Trigonal CdVN2 from first principles

CdVN2 was modelled from MnVN2 (R-3m; itself made from CrN by substitution) by replacing Mn by Cd.

Method
VASP relaxed the cell in PBE, with PBE PAW potentials (N, V_sv, Cd), a 520 eV cutoff, Gaussian smearing of 0.1 eV. That geometry also served for r2SCAN (VASP) and PBEsol (GPAW). A copy was also relaxed with the machine-learned potential MACE-MPA-0.

Computing times, on virtual CPUs of a shared server
Method | k-points | One run
PBE (VASP) | 14×14×14 | not given
PBEsol (GPAW) | 14×14×14 | 4.8 min on 8 CPUs
r2SCAN (VASP) | 14×14×14 | not given
MACE-MPA-0 | n/a | under 1 s on 1 CPU
One run is the wall time to compute the 4-atom cell from scratch, at fixed geometry with those k-points, plus any analysis of its bands, orbitals and charges, which differs between methods.

A machine-learned potential finds that this structure, once disturbed, distorts and gains at least 12 meV per atom. The density of states is a broadened average over interpolated bands, and can be 20% or more from the value at the Fermi level itself. The Fermi velocity is from interpolated bands, which at times puts it 10 to 20% too low. Bulk CdVN2 was computed with parallel spins. At its relaxed geometry under PBE, the lower of two antiparallel starts ends about 20 meV per magnetic atom higher, and no other order was tried.

Structure
The crystal is trigonal, R-3m (No. 166, hexagonal axes), with a = 3.029 Å, c = 16.897 Å. Its sites are N 6c (0, 0, 0.2691); V 3a (0, 0, 0); Cd 3b (0, 0, 1/2).

Stability
At 0 K, MACE-MPA-0 finds it unstable, with imaginary vibration at the zone centre (down to 159i cm⁻¹).

Properties
Property | PBE | MACE-MPA-0 | r2SCAN | PBEsol
Formation energy (eV/atom) | −0.087 | −0.258 | n/a | n/a
Spin moment per atom (μB) | 0.25 | n/a | 0.25 | 0.23
Volume per atom (Å³) | 11.19 | 11.00 | n/a | n/a
Bulk modulus (GPa) | n/a | 174 | n/a | n/a
Density of states at E_F (states/eV per atom) | 0.44 | n/a | 0.25 | 0.51
Mean Fermi velocity (10⁵ m/s) | 2.0 | n/a | 2.2 | 2.0

It has no band gap in PBE, and the states at the Fermi level are mainly V d.